Relaxed structures: TiVO4

Biaxial strain was applied to TiVO4 in the (100) plane. Positive strain is tensile. Indices refer to the conventional cell of the ordered crystal (P21/m). The atoms and the rest of the lattice relaxed, so that the only stress is the imposed one.

TiVO4 (P21/m), -1.5% biaxial strain in the (100) plane, spin-polarized, relaxed in PBE (VASP):
{"group": "P2_1/m", "cell": {"a": 5.981, "b": 3.656, "c": 8.886, "beta": 91.52}, "sites": [["O", "2e", 0.0496, 0.75, 0.5793], ["O", "2e", 0.2427, 0.75, 0.2715], ["O", "2e", 0.2573, 0.25, 0.7586], ["O", "2e", 0.4283, 0.25, 0.078], ["Ti", "2e", 0.4896, 0.75, 0.1379], ["V", "2e", 0.0022, 0.25, 0.6347]]}

TiVO4 (P21/m), -3% biaxial strain in the (100) plane, spin-polarized, relaxed in PBE (VASP) (doubtful: the cells may differ in a second way, such as a distortion that only some of them made, so their differences needn't come from the stated change):
{"group": "P2_1/m", "cell": {"a": 5.884, "b": 3.601, "c": 8.75, "beta": 91.95}, "sites": [["O", "2e", 0.0886, 0.75, 0.567], ["O", "2e", 0.145, 0.75, 0.2314], ["O", "2e", 0.351, 0.25, 0.7238], ["O", "2e", 0.3905, 0.25, 0.0602], ["Ti", "2e", 0.4345, 0.75, 0.1338], ["V", "2e", 0.057, 0.25, 0.6346]]}

TiVO4 (P21/m), -4.5% biaxial strain in the (100) plane, spin-polarized, relaxed in PBE (VASP) (doubtful: the cell's symmetry or starting geometry may have kept it from a lower structure):
{"group": "P2_1/m", "cell": {"a": 6.153, "b": 3.545, "c": 8.615, "beta": 91.61}, "sites": [["O", "2e", 0.0586, 0.75, 0.5803], ["O", "2e", 0.2486, 0.75, 0.2764], ["O", "2e", 0.2532, 0.25, 0.7618], ["O", "2e", 0.4192, 0.25, 0.0778], ["Ti", "2e", 0.4931, 0.75, 0.1426], ["V", "2e", 0.0016, 0.75, 0.3608]]}

TiVO4 (P21/m), -4.5% biaxial strain in the (100) plane, other dimensions held, spin-polarized, relaxed in PBE (VASP):
{"group": "P2_1/m", "cell": {"a": 5.884, "b": 3.545, "c": 8.615, "beta": 91.35}, "sites": [["O", "2e", 0.0373, 0.75, 0.5859], ["O", "2e", 0.1817, 0.25, 0.7926], ["O", "2e", 0.3208, 0.75, 0.3085], ["O", "2e", 0.4388, 0.25, 0.0876], ["Ti", "2e", 0.4666, 0.25, 0.8576], ["V", "2e", 0.0432, 0.75, 0.3633]]}
